Relaxed structures: C10H5ClO3

In C10H5ClO3, every O atom was replaced by S, Se or Te. Each began in the structure of C10H5ClO3, and the atoms and the lattice relaxed within its symmetry.

C10H5ClO3 (P-1), relaxed in r2SCAN+D3(BJ) (our DFT code):
{"group": "P-1", "cell": {"a": 3.8, "b": 5.876, "c": 18.259, "alpha": 85.58, "beta": 87.91, "gamma": 85.89}, "sites": [["C", "2i", 0.0183, 0.2374, 0.7018], ["C", "2i", 0.0396, 0.3054, 0.8351], ["C", "2i", 0.0871, 0.1961, 0.5651], ["C", "2i", 0.1125, 0.3733, 0.7613], ["C", "2i", 0.1275, 0.4362, 0.8903], ["C", "2i", 0.1402, 0.3235, 0.6292], ["C", "2i", 0.2772, 0.5769, 0.7452], ["C", "2i", 0.2868, 0.6405, 0.8712], ["C", "2i", 0.3025, 0.5233, 0.6201], ["C", "2i", 0.3642, 0.715, 0.7993], ["Cl", "2i", 0.398, 0.8043, 0.941], ["H", "2i", 0.0685, 0.9545, 0.4241], ["H", "2i", 0.0739, 0.383, 0.9473], ["H", "2i", 0.0888, 0.8521, 0.1522], ["H", "2i", 0.3952, 0.5964, 0.5672], ["H", "2i", 0.4963, 0.8697, 0.7841], ["O", "2i", 0.1521, 0.9331, 0.2872], ["O", "2i", 0.205, 0.2475, 0.5034], ["O", "2i", 0.3669, 0.6508, 0.6743]]}

C10H5ClO3 (P-1), relaxed in rVV10 (our DFT code):
{"group": "P-1", "cell": {"a": 3.802, "b": 5.882, "c": 18.245, "alpha": 85.21, "beta": 87.92, "gamma": 85.96}, "sites": [["C", "2i", 0.0172, 0.2363, 0.7021], ["C", "2i", 0.0389, 0.3033, 0.8364], ["C", "2i", 0.0878, 0.1935, 0.5648], ["C", "2i", 0.1115, 0.3722, 0.7619], ["C", "2i", 0.1276, 0.4346, 0.8918], ["C", "2i", 0.1407, 0.3225, 0.6288], ["C", "2i", 0.277, 0.5774, 0.7455], ["C", "2i", 0.2872, 0.6404, 0.8724], ["C", "2i", 0.3035, 0.5238, 0.6191], ["C", "2i", 0.3645, 0.7159, 0.7998], ["Cl", "2i", 0.3992, 0.8058, 0.9426], ["H", "2i", 0.0694, 0.9578, 0.4241], ["H", "2i", 0.0741, 0.3799, 0.9492], ["H", "2i", 0.0896, 0.8554, 0.1504], ["H", "2i", 0.398, 0.5977, 0.5658], ["H", "2i", 0.4983, 0.8714, 0.7843], ["O", "2i", 0.1562, 0.9357, 0.2866], ["O", "2i", 0.2076, 0.2443, 0.5022], ["O", "2i", 0.3677, 0.6531, 0.6737]]}

C10H5ClO3 (P-1), relaxed in HSE06+D3 (VASP):
{"group": "P-1", "cell": {"a": 3.911, "b": 5.95, "c": 18.285, "alpha": 85.24, "beta": 87.55, "gamma": 87.46}, "sites": [["C", "2i", 0.0192, 0.2395, 0.7019], ["C", "2i", 0.0376, 0.308, 0.8347], ["C", "2i", 0.0903, 0.1968, 0.5657], ["C", "2i", 0.1121, 0.3747, 0.7609], ["C", "2i", 0.1266, 0.4373, 0.8893], ["C", "2i", 0.1421, 0.3242, 0.6292], ["C", "2i", 0.2789, 0.5756, 0.7442], ["C", "2i", 0.2893, 0.6391, 0.8699], ["C", "2i", 0.304, 0.5221, 0.6196], ["C", "2i", 0.3677, 0.7117, 0.7979], ["Cl", "2i", 0.3998, 0.8006, 0.9383], ["H", "2i", 0.0653, 0.9526, 0.4232], ["H", "2i", 0.0706, 0.3845, 0.9464], ["H", "2i", 0.0927, 0.8478, 0.152], ["H", "2i", 0.3979, 0.5946, 0.5666], ["H", "2i", 0.4986, 0.1352, 0.2178], ["O", "2i", 0.1504, 0.93, 0.2865], ["O", "2i", 0.2092, 0.2469, 0.504], ["O", "2i", 0.3685, 0.648, 0.6734]]}

C10H5ClS3 (P-1), relaxed in rVV10 (our DFT code):
{"group": "P-1", "cell": {"a": 3.898, "b": 7.018, "c": 18.271, "alpha": 93.53, "beta": 93.81, "gamma": 93.65}, "sites": [["C", "2i", 0.0256, 0.7078, 0.7115], ["C", "2i", 0.0698, 0.6363, 0.8442], ["C", "2i", 0.0923, 0.7995, 0.5814], ["C", "2i", 0.1131, 0.5791, 0.7699], ["C", "2i", 0.1262, 0.661, 0.6374], ["C", "2i", 0.1407, 0.5202, 0.9011], ["C", "2i", 0.2428, 0.3964, 0.7566], ["C", "2i", 0.2538, 0.4879, 0.6167], ["C", "2i", 0.2566, 0.3381, 0.8852], ["C", "2i", 0.3118, 0.2756, 0.8137], ["Cl", "2i", 0.3341, 0.1867, 0.9562], ["H", "2i", 0.0227, 0.2227, 0.1439], ["H", "2i", 0.0585, 0.0794, 0.4039], ["H", "2i", 0.1096, 0.5715, 0.9575], ["H", "2i", 0.3171, 0.46, 0.5597], ["H", "2i", 0.4074, 0.1352, 0.8021], ["S", "2i", 0.1847, 0.0948, 0.2693], ["S", "2i", 0.2708, 0.7957, 0.5023], ["S", "2i", 0.3245, 0.3019, 0.6688]]}

C10H5ClS3 (P-1), relaxed in HSE06+D3 (VASP):
{"group": "P-1", "cell": {"a": 4.123, "b": 6.97, "c": 18.574, "alpha": 93.71, "beta": 91.43, "gamma": 94.84}, "sites": [["C", "2i", 0.0504, 0.7152, 0.7116], ["C", "2i", 0.0721, 0.6438, 0.8408], ["C", "2i", 0.0967, 0.7954, 0.5818], ["C", "2i", 0.1326, 0.5893, 0.7686], ["C", "2i", 0.1385, 0.5314, 0.8965], ["C", "2i", 0.1485, 0.6662, 0.6387], ["C", "2i", 0.2688, 0.3555, 0.8814], ["C", "2i", 0.2711, 0.413, 0.7558], ["C", "2i", 0.2862, 0.4991, 0.6195], ["C", "2i", 0.337, 0.296, 0.8118], ["Cl", "2i", 0.3468, 0.2117, 0.9503], ["H", "2i", 0.0316, 0.2201, 0.1482], ["H", "2i", 0.0542, 0.0885, 0.403], ["H", "2i", 0.0909, 0.5795, 0.9514], ["H", "2i", 0.3488, 0.4713, 0.5635], ["H", "2i", 0.4412, 0.1602, 0.8005], ["S", "2i", 0.1471, 0.0916, 0.2695], ["S", "2i", 0.2442, 0.7857, 0.5021], ["S", "2i", 0.371, 0.323, 0.6713]]}

C10H5ClSe3 (P-1), relaxed in rVV10 (our DFT code):
{"group": "P-1", "cell": {"a": 3.93, "b": 7.546, "c": 17.885, "alpha": 93.35, "beta": 93.75, "gamma": 91.02}, "sites": [["C", "2i", 0.2504, 0.3782, 0.1495], ["C", "2i", 0.2587, 0.4916, 0.0916], ["C", "2i", 0.3103, 0.3075, 0.2845], ["C", "2i", 0.3415, 0.4337, 0.2256], ["C", "2i", 0.3592, 0.6697, 0.1077], ["C", "2i", 0.3992, 0.4891, 0.6142], ["C", "2i", 0.4597, 0.6128, 0.2384], ["C", "2i", 0.4663, 0.7301, 0.1804], ["C", "2i", 0.471, 0.3453, 0.3595], ["C", "2i", 0.4991, 0.2045, 0.4118], ["Cl", "2i", 0.3501, 0.818, 0.0362], ["H", "2i", 0.1708, 0.2401, 0.137], ["H", "2i", 0.1909, 0.4414, 0.0343], ["H", "2i", 0.2913, 0.4702, 0.5564], ["H", "2i", 0.3403, 0.0858, 0.397], ["H", "2i", 0.4496, 0.1319, 0.8082], ["Se", "2i", 0.063, 0.0968, 0.2624], ["Se", "2i", 0.1996, 0.8022, 0.5075], ["Se", "2i", 0.3901, 0.2834, 0.6647]]}

C10H5ClSe3 (P-1), relaxed in HSE06+D3 (VASP):
{"group": "P-1", "cell": {"a": 4.143, "b": 7.445, "c": 18.399, "alpha": 91.65, "beta": 92.86, "gamma": 94.07}, "sites": [["C", "2i", 0.0544, 0.6933, 0.7132], ["C", "2i", 0.099, 0.6226, 0.8441], ["C", "2i", 0.1017, 0.7913, 0.5846], ["C", "2i", 0.1344, 0.5699, 0.771], ["C", "2i", 0.1425, 0.6571, 0.6392], ["C", "2i", 0.1626, 0.5136, 0.9012], ["C", "2i", 0.2487, 0.3981, 0.7597], ["C", "2i", 0.2585, 0.4987, 0.616], ["C", "2i", 0.2638, 0.342, 0.8873], ["C", "2i", 0.31, 0.2845, 0.817], ["Cl", "2i", 0.334, 0.2022, 0.9579], ["H", "2i", 0.0187, 0.7555, 0.8548], ["H", "2i", 0.0478, 0.1008, 0.4004], ["H", "2i", 0.1375, 0.5619, 0.9564], ["H", "2i", 0.3107, 0.4816, 0.5591], ["H", "2i", 0.3924, 0.1518, 0.8066], ["Se", "2i", 0.1541, 0.1068, 0.2651], ["Se", "2i", 0.2806, 0.804, 0.4997], ["Se", "2i", 0.3299, 0.3016, 0.6678]]}
